Relaxed structures: BaO

Films of BaO with (110) faces were cut to different thicknesses. Each has the bulk's composition, and bare surfaces. The in-plane lattice was held at the bulk's, and all atoms relaxed.

The (110) surface of BaO (Fm-3m), 5.9 Å film, relaxed in PBEsol (VASP):
6
Lattice="3.9127 0 0 0 5.5334 0 0 0 16.9128" pbc="T T F"
Ba 1.956 2.767 6.597
O 1.956 0 6.7
Ba 0 0 8.456
O 0 2.767 8.456
O 1.956 0 10.213
Ba 1.956 2.767 10.316

The (110) surface of BaO (Fm-3m), 7.8 Å film, relaxed in PBEsol (VASP) (doubtful):
8
Lattice="3.9127 0 0 0 5.5334 0 0 0 18.8692" pbc="T T F"
Ba 1.956 2.767 6.505
O 1.956 0 6.86
O 0 2.767 8.062
Ba 0 0 8.399
Ba 1.956 2.767 10.47
O 1.956 0 10.807
O 0 2.767 12.009
Ba 0 0 12.364

The (110) surface of BaO (Fm-3m), 9.8 Å film, relaxed in PBEsol (VASP):
10
Lattice="3.9127 0 0 0 5.5334 0 0 0 20.8256" pbc="T T F"
Ba 1.956 2.767 6.578
O 1.956 0 6.758
O 0 2.767 8.291
Ba 0 0 8.398
O 1.956 0 10.413
Ba 1.956 2.767 10.413
Ba 0 0 12.428
O 0 2.767 12.534
O 1.956 0 14.068
Ba 1.956 2.767 14.247

The (110) surface of BaO (Fm-3m), 11.7 Å film, relaxed in PBEsol (VASP) (doubtful):
12
Lattice="3.9127 0 0 0 5.5334 0 0 0 22.782" pbc="T T F"
Ba 1.956 2.767 6.507
O 1.956 0 6.822
O 0 2.767 8.105
Ba 0 0 8.392
Ba 1.956 2.767 10.41
O 1.956 0 10.671
O 0 2.767 12.111
Ba 0 0 12.372
Ba 1.956 2.767 14.39
O 1.956 0 14.677
O 0 2.767 15.96
Ba 0 0 16.274
